Tetragonal La2Cu3ZnSn4 from first principles

The starting structure is a calculated one from the Alexandria database (agm004525593).

How was it computed?
Structure relaxed by r2SCAN in the program VASP. Relaxed separately: PBEsol (VASP) and the machine-learned potential PET-OMat-S.

Computing times, on virtual CPUs of a shared AMD EPYC server
Method | k-points | One run
r2SCAN (VASP) | 7×7×3 | not given
r2SCAN (GPAW) | 7×7×3 | 19 min on 8 CPUs
PBEsol (VASP) | 7×7×3 | not given
mBEEF (VASP) | 7×7×3 | not given
LAK (VASP) | 7×7×3 | not given
PET-OMat-S | n/a | under 1 s on 1 CPU
One run is the wall time to compute the 10-atom cell from scratch, at fixed geometry with those k-points, plus any analysis of its bands, orbitals and charges, which differs between methods.

The density of states is a broadened average over interpolated bands, and can be 20% or more from the value at the Fermi level itself.

Where are the atoms?
The crystal is tetragonal (P-4m2). Its primitive cell in extended XYZ format, in Å:
10
Lattice="-4.5079 0 0 0 -4.5079 0 0 0 10.7584" pbc="T T T"
Cu 0 0 0
Cu 0 -2.254 6.786
Cu -2.254 0 3.973
Zn -2.254 -2.254 0
Sn -2.254 -2.254 5.379
Sn 0 0 5.379
Sn 0 -2.254 9.32
Sn -2.254 0 1.438
La 0 -2.254 2.625
La -2.254 0 8.134

What is known of its stability?
At 0 K, PET-OMat-S finds a vibration that is very soft or unstable.

What does the calculation predict?
Property | Method and value
Formation energy (eV/atom) | r2SCAN gives −0.514, PBEsol gives −0.508, PET-OMat-S gives −0.478
Volume per atom (Å³) | r2SCAN gives 21.86, PBEsol gives 21.21, PET-OMat-S gives 22.15
Density of states at E_F (states/eV per atom) | r2SCAN gives 0.29, PBEsol gives 0.29

It has no band gap in r2SCAN.